Crystal record: CdAg6Al (P-6m2)

This crystal was modelled from MgAg6Al (P-6m2) by replacing Mg by Cd.

We optimised the atoms and lattice with plane-wave r2SCAN in our DFT code, keeping the symmetry. For comparison we relaxed it with PBEsol (our DFT code) and the machine-learned potential MACE-MPA-0.

Computing times, on virtual CPUs of a shared AMD EPYC server
Method | k-points | One run
r2SCAN (our DFT code) | 8×8×9 | 93 s on 1 CPU
PBEsol (our DFT code) | 8×8×9 | 47 s on 1 CPU
MS0 (VASP) | 8×8×9 | not given
r2SCAN+D3(BJ) (VASP) | 8×8×9 | not given
HSE06 (our DFT code) | 7×7×7 | 1.7 min on 8 CPUs
HISS (our DFT code) | 7×7×7 | 76 s on 8 CPUs
MACE-MPA-0 | n/a | under 1 s on 1 CPU
One run is the wall time to compute the 8-atom cell from scratch, at fixed geometry with those k-points, plus any analysis of its bands, orbitals and charges, which differs between methods.

The resistivity is only the part that phonons cause in a perfect, ordered crystal, by the Boltzmann equation with harmonic phonons and no thermal expansion. In tests, half of 74 compounds measured 1.1 to 2 times r2SCAN's value, or 1.2 to 2.1 times PBEsol's, in part from their defects. A quarter measured more, carbides often several times as much, and a few about a third less than was computed. The mean over directions is the inverse of the mean conductivity, and is near a polycrystal's value. The density of states is a broadened average over interpolated bands, and can be 20% or more from the value at the Fermi level itself.

The crystal is hexagonal (P-6m2). Its primitive cell in fractional coordinates:
a, b, c = 5.799, 5.799, 4.746 Å; α, β, γ = 90°, 90°, 120°
Cd 0 0 0
Al 0.3333 0.6667 0.5
Ag 0.4976 0.5024 0
Ag 0.0048 0.5024 0
Ag 0.4976 0.9952 0
Ag 0.8319 0.1681 0.5
Ag 0.3362 0.1681 0.5
Ag 0.8319 0.6638 0.5

Property | r2SCAN | PBEsol | MACE-MPA-0
Formation energy (eV/atom) | −0.034 | −0.073 | −0.050
Volume per atom (Å³) | 17.28 | 16.75 | 17.97
Resistivity from phonons at 300 K (mean over directions), in μΩ cm | 6.36 | 5.45 | n/a
Bulk modulus (GPa) | n/a | 114 | 78
Density of states at E_F (states/eV per atom) | 0.32 | 0.32 | n/a

It has no band gap in r2SCAN. It has none in HSE06 or HISS either.

At 0 K, r2SCAN finds no imaginary vibration in a supercell of 96 atoms.